Relaxed structures: FeAl6Ge2

In FeAl6Ge2, every Al atom was replaced by Mg or Ga. Each began in the structure of FeAl6Ge2, and the atoms and the lattice relaxed within its symmetry.

FeAl6Ge2 (P-62m), relaxed in PBEsol (our DFT code):
{"group": "P-62m", "cell": {"a": 6.721, "c": 3.617}, "sites": [["Al", "3f", 0, 0.3662, 0], ["Al", "3g", 0, 0.7581, 0.5], ["Fe", "1a", 0, 0, 0], ["Ge", "2d", "1/3", "2/3", 0.5]]}

FeAl6Ge2 (P-62m), relaxed in optPBE-vdW (VASP):
{"group": "P-62m", "cell": {"a": 6.803, "c": 3.686}, "sites": [["Al", "3f", 0, 0.3622, 0], ["Al", "3g", 0, 0.7588, 0.5], ["Fe", "1a", 0, 0, 0], ["Ge", "2d", "1/3", "2/3", 0.5]]}

FeAl6Ge2 (P-62m), relaxed in HSE06 (our DFT code):
{"group": "P-62m", "cell": {"a": 6.719, "c": 3.631}, "sites": [["Al", "3f", 0, 0.3616, 0], ["Al", "3g", 0, 0.7598, 0.5], ["Fe", "1a", 0, 0, 0], ["Ge", "2d", "1/3", "2/3", 0.5]]}

FeAl6Ge2 (P-62m), relaxed in AM05 (SIESTA):
{"group": "P-62m", "cell": {"a": 6.721, "c": 3.606}, "sites": [["Al", "3f", 0, 0.3681, 0], ["Al", "3g", 0, 0.7573, 0.5], ["Fe", "1a", 0, 0, 0], ["Ge", "2d", "1/3", "2/3", 0.5]]}

FeMg6Ge2 (P-62m), spin-polarized, unstable to distortion according to a learned potential, relaxed in optPBE-vdW (VASP):
{"group": "P-62m", "cell": {"a": 7.82, "c": 3.221}, "sites": [["Fe", "1a", 0, 0, 0], ["Ge", "2d", "1/3", "2/3", 0.5], ["Mg", "3f", 0, 0.3688, 0], ["Mg", "3g", 0, 0.7273, 0.5]]}

FeMg6Ge2 (P-62m), spin-polarized, unstable to distortion according to a learned potential, relaxed in r2SCAN (our DFT code):
{"group": "P-62m", "cell": {"a": 7.795, "c": 3.214}, "sites": [["Fe", "1a", 0, 0, 0], ["Ge", "2d", "1/3", "2/3", 0.5], ["Mg", "3f", 0, 0.3706, 0], ["Mg", "3g", 0, 0.7207, 0.5]]}

FeMg6Ge2 (P-62m), spin-polarized, unstable to distortion according to a learned potential, relaxed in AM05 (SIESTA):
{"group": "P-62m", "cell": {"a": 7.846, "c": 3.149}, "sites": [["Fe", "1a", 0, 0, 0], ["Ge", "2d", "1/3", "2/3", 0.5], ["Mg", "3f", 0, 0.3676, 0], ["Mg", "3g", 0, 0.7251, 0.5]]}

FeGa6Ge2 (P-62m), unstable to distortion according to a learned potential, relaxed in optPBE-vdW (VASP):
{"group": "P-62m", "cell": {"a": 7.02, "c": 3.706}, "sites": [["Fe", "1a", 0, 0, 0], ["Ga", "3f", 0, 0.3604, 0], ["Ga", "3g", 0, 0.7566, 0.5], ["Ge", "2d", "1/3", "2/3", 0.5]]}

FeGa6Ge2 (P-62m), unstable to distortion according to a learned potential, relaxed in r2SCAN (our DFT code):
{"group": "P-62m", "cell": {"a": 6.833, "c": 3.673}, "sites": [["Fe", "1a", 0, 0, 0], ["Ga", "3f", 0, 0.3576, 0], ["Ga", "3g", 0, 0.7572, 0.5], ["Ge", "2d", "1/3", "2/3", 0.5]]}

FeGa6Ge2 (P-62m), unstable to distortion according to a learned potential, relaxed in HSE06 (our DFT code):
{"group": "P-62m", "cell": {"a": 6.866, "c": 3.641}, "sites": [["Fe", "1a", 0, 0, 0], ["Ga", "3f", 0, 0.358, 0], ["Ga", "3g", 0, 0.7586, 0.5], ["Ge", "2d", "1/3", "2/3", 0.5]]}

FeGa6Ge2 (P-62m), unstable to distortion according to a learned potential, relaxed in AM05 (SIESTA):
{"group": "P-62m", "cell": {"a": 6.869, "c": 3.602}, "sites": [["Fe", "1a", 0, 0, 0], ["Ga", "3f", 0, 0.363, 0], ["Ga", "3g", 0, 0.7562, 0.5], ["Ge", "2d", "1/3", "2/3", 0.5]]}

FeGa6Ge2 (P-62m), held on the lattice of FeAl6Ge2, relaxed in PBEsol (our DFT code):
{"group": "P-62m", "cell": {"a": 6.721, "c": 3.617}, "sites": [["Fe", "1a", 0, 0, 0], ["Ga", "3f", 0, 0.3647, 0], ["Ga", "3g", 0, 0.755, 0.5], ["Ge", "2d", "1/3", "2/3", 0.5]]}

FeGa6Ge2 (P-62m), held on the lattice of FeAl6Ge2, relaxed in optPBE-vdW (VASP):
{"group": "P-62m", "cell": {"a": 6.803, "c": 3.686}, "sites": [["Fe", "1a", 0, 0, 0], ["Ga", "3f", 0, 0.3649, 0], ["Ga", "3g", 0, 0.7549, 0.5], ["Ge", "2d", "1/3", "2/3", 0.5]]}

FeGa6Ge2 (P-62m), held on the lattice of FeAl6Ge2, relaxed in r2SCAN (our DFT code):
{"group": "P-62m", "cell": {"a": 6.711, "c": 3.646}, "sites": [["Fe", "1a", 0, 0, 0], ["Ga", "3f", 0, 0.3608, 0], ["Ga", "3g", 0, 0.7557, 0.5], ["Ge", "2d", "1/3", "2/3", 0.5]]}

FeGa6Ge2 (P-62m), held on the lattice of FeAl6Ge2, relaxed in AM05 (SIESTA):
{"group": "P-62m", "cell": {"a": 6.721, "c": 3.605}, "sites": [["Fe", "1a", 0, 0, 0], ["Ga", "3f", 0, 0.3652, 0], ["Ga", "3g", 0, 0.7553, 0.5], ["Ge", "2d", "1/3", "2/3", 0.5]]}
